Crystal record: Ba2Au2Te2Se (C2/m)

Ba2Au2Te2Se was built from Ba2Ag2S2Se (C2/m) by replacing S by Te, then replacing Ag by Au.

How was it computed?
VASP relaxed the cell in HSE06, with PBE PAW potentials (Se, Te_GW, Ba_sv_GW, Au), a 520 eV cutoff, Gaussian smearing of 0.02 eV, 25% exact exchange screened at 0.2 1/Å, and energies, forces and stresses corrected to twice the k-points along each axis by r2SCAN's change. A copy was also relaxed with r2SCAN (VASP) and the machine-learned potential PET-OMat-S.

Computing times, on virtual CPUs of a shared AMD EPYC server
Method | k-points | One run
HSE06 (VASP) | 4×4×2 | 13 min on 16 CPUs
r2SCAN (VASP) | 6×6×4 | 4.4 min on 16 CPUs
LMBJ (VASP) | 6×6×4 | 9.7 min on 2 CPUs
sX-LDA (VASP) | 3×3×2 | 6.1 min on 12 CPUs
PET-OMat-S | n/a | under 1 s on 1 CPU
One run is the wall time to compute the 7-atom cell from scratch, at fixed geometry with those k-points, plus any analysis of its bands, orbitals and charges, which differs between methods. Semilocal runs correct the energies, forces and stresses of HSE06 (VASP) for a coarse k-mesh, and a single run's time leaves them out.

An atom moved by 0.8 Å as the cell relaxed, so its bonds may not be those that it was built with. Spin-orbit coupling is left out of the properties listed below, though the crystal holds Te. The HSE06 k-mesh is coarse, which can put its gap about 0.05 eV off.

Where are the atoms?
The crystal is monoclinic (C2/m). Its primitive cell in JSON:
{"lattice_angstrom": [[7.628, -2.3782, 0.1045], [7.628, 2.3782, 0.1045], [-1.7463, 0.0, 6.8495]], "species": ["Te", "Te", "Se", "Au", "Au", "Ba", "Ba"], "fractional": [[0.3202, 0.3202, 0.3101], [0.6798, 0.6798, 0.6899], [0.0, 0.0, 0.0], [0.1197, 0.1197, 0.7743], [0.8803, 0.8803, 0.2257], [0.3589, 0.3589, 0.8207], [0.6411, 0.6411, 0.1793]]}

What is known of its stability?
At 0 K, PET-OMat-S finds a vibration that is very soft or unstable.

What does the calculation predict?
Property | HSE06 | r2SCAN | PET-OMat-S
Band gap (eV) | 1.50 | 1.02 | n/a
Formation energy (eV/atom) | −1.229 | −1.233 | −1.067
Volume per atom (Å³) | 35.63 | 35.46 | 36.28
Bulk modulus (GPa) | n/a | n/a | 27

In HSE06 the valence edge is mainly Te p and Au d.